Magnetic moments of Sr2RuFeO6 (I4/mmm)

The starting structure is Materials Project mp-1218831.

VASP relaxed the atoms and the lattice in PBE+U, with PBE PAW potentials (O, Fe_pv, Sr_sv, Ru_pv), a 520 eV cutoff, Gaussian smearing of 0.05 eV, U = 5.3 eV on Fe d and 4×4×3 k-points along the computed cell's own vectors. r2SCAN was run once at that geometry, with no U, from the same starting spins. The spins are collinear and spin–orbit coupling is left out, so no moment has an orbital part. An atom's moment is the part within a sphere round it, so the atoms' moments needn't add up to the cell's. In a test, such moments on V to Ni lay typically 0.2 to 0.4 μB from measured ordered moments. In a test, a search of spin orders like the one below ended with antiparallel spins for three in four known antiferromagnets, and with parallel ones for seven in eight ferromagnets.

Computing times, on virtual CPUs of a shared server
Method | k-points | Work | Runs | Total CPU time
PBE+U (VASP) | 4×4×3 | 1 cell of 20 atoms, relaxed | 9 | 85 min
r2SCAN (VASP) | 4×4×3 | 1 cell of 20 atoms, fixed geometry | 1 | 31 min
A total includes any relaxation, mostly from another method's geometry, and further runs for band edges, spin states, other properties or references, whose cells and meshes can differ.

In a metal, r2SCAN tends to overstate moments. The PBE+U formation energy is against the pure elements, each relaxed by the same method but with no U on Fe. It includes the fitted corrections of Wang et al. (2021) that the Materials Project uses: −0.687 eV for each O and −2.256 eV for each Fe. In a test on known compounds, such values lay typically 0.05 eV per atom from measured enthalpies, and over 0.18 in one case of ten. It doesn't show whether the crystal is stable against other compounds.

The crystal is tetragonal (I4/mmm). Its 20-atom cell in extended XYZ format, in Å:
20
Lattice="0 3.9741 3.9741 0 -3.9741 3.9741 7.8721 0 0" pbc="T T T"
O 3.936 0 1.959
O 3.936 0 5.99
O 3.936 2.015 3.974
O 3.936 -2.015 3.974
O 1.986 0 0
O 5.887 0 0
O 0 0 5.933
O 0 0 2.015
O 0 -1.959 3.974
O 0 1.959 3.974
O 5.922 0 3.974
O 1.95 0 3.974
Fe 0 0 0
Fe 3.936 0 3.974
Sr 1.968 1.987 1.987
Sr 5.904 1.987 1.987
Sr 5.904 -1.987 1.987
Sr 1.968 -1.987 1.987
Ru 3.936 0 0
Ru 0 0 3.974

Spin moments in μB, in the same order of atoms:
PBE+U: −0.18 −0.18 −0.18 −0.18 −0.01 −0.01 0.18 0.18 0.18 0.18 0.01 0.01 4.26 −4.26 0.00 0.00 0.00 0.00 −1.74 1.74
r2SCAN: −0.21 −0.21 −0.21 −0.21 0.01 0.01 0.21 0.21 0.21 0.21 −0.01 −0.01 4.06 −4.06 0.00 0.00 0.00 0.00 −2.00 2.00

Property | Method and value
Net spin moment of the 20-atom cell | PBE+U gives 0.00 μB, r2SCAN gives 0.00 μB
Formation energy | PBE+U gives −2.336 eV/atom
Volume | PBE+U gives 12.43 Å³ per atom

In PBE+U the state given has antiparallel spins that cancel, and no gap or one of under 0.1 eV. Its spins started with sizes of 5 μB on Fe and 2 μB on Ru. The cell was doubled to hold this order. The crystal was first relaxed from a start with parallel spins, and two other patterns of signs were then tried at that geometry. The lower lay 62 meV per atom of Fe or Ru below the first state, so it was relaxed in its turn and is the one given. The first had parallel spins, with a net moment of 15.41 μB for this cell. An order that wasn't tried may lie lower. The relaxation kept the symmetry of the atoms and their starting spins. Any distortions of under 0.02 Å were then averaged out. The crystal started in the space group Fm-3m and ended in I4/mmm. That change may belong to this one state at 0 K, and need not be seen in a sample.